Relaxed structures: Fe4CoPdNi2

One point defect at a time was put into Fe4CoPdNi2: Pd vacancy; Fe-on-Pd antisite. The perfect cell has 32 atoms. Its lattice was held, and the atoms relaxed.

A neutral Pd vacancy in Fe4CoPdNi2 (Amm2), 32-atom cell, spin-polarized, relaxed in PBEsol:
{"group": "Cmm2", "cell": {"a": 8.271, "b": 10.138, "c": 8.749}, "sites": [["Co", "4c", 0.25, 0.25, 0.7803], ["Co", "4d", 0.25, 0.5, 0.2738], ["Fe", "4e", 0, 0.12, 0.7369], ["Fe", "4e", 0, 0.12, 0.21], ["Fe", "4e", 0, 0.3721, 0.2166], ["Fe", "4e", 0, 0.3725, 0.7164], ["Fe", "8f", 0.2354, 0.1269, 0.0307], ["Fe", "8f", 0.2492, 0.1204, 0.5389], ["Ni", "2a", 0, 0, 0.4662], ["Ni", "2b", 0, 0.5, 0.4629], ["Ni", "4c", 0.25, 0.25, 0.2821], ["Ni", "4d", 0.2495, 0.5, 0.7868], ["Ni", "4e", 0, 0.2521, 0.9661], ["Pd", "2b", 0, 0.5, 0.9656], ["Pd", "4e", 0, 0.2477, 0.4636]]}

A neutral Fe-on-Pd antisite in Fe4CoPdNi2 (Amm2), 32-atom cell, spin-polarized, relaxed in PBEsol:
{"group": "Cmm2", "cell": {"a": 8.271, "b": 10.138, "c": 8.749}, "sites": [["Co", "4c", 0.25, 0.25, 0.7794], ["Co", "4d", 0.2497, 0, 0.2774], ["Fe", "2a", 0, 0, 0.9748], ["Fe", "4e", 0, 0.1218, 0.2119], ["Fe", "4e", 0, 0.1224, 0.7261], ["Fe", "4e", 0, 0.3736, 0.7151], ["Fe", "4e", 0, 0.3745, 0.2155], ["Fe", "8f", 0.2471, 0.128, 0.0338], ["Fe", "8f", 0.2498, 0.3794, 0.5389], ["Ni", "2a", 0, 0, 0.4655], ["Ni", "2b", 0, 0.5, 0.4623], ["Ni", "4c", 0.25, 0.25, 0.2827], ["Ni", "4d", 0.2473, 0, 0.7881], ["Ni", "4e", 0, 0.25, 0.9639], ["Pd", "2b", 0, 0.5, 0.9619], ["Pd", "4e", 0, 0.2483, 0.4622]]}
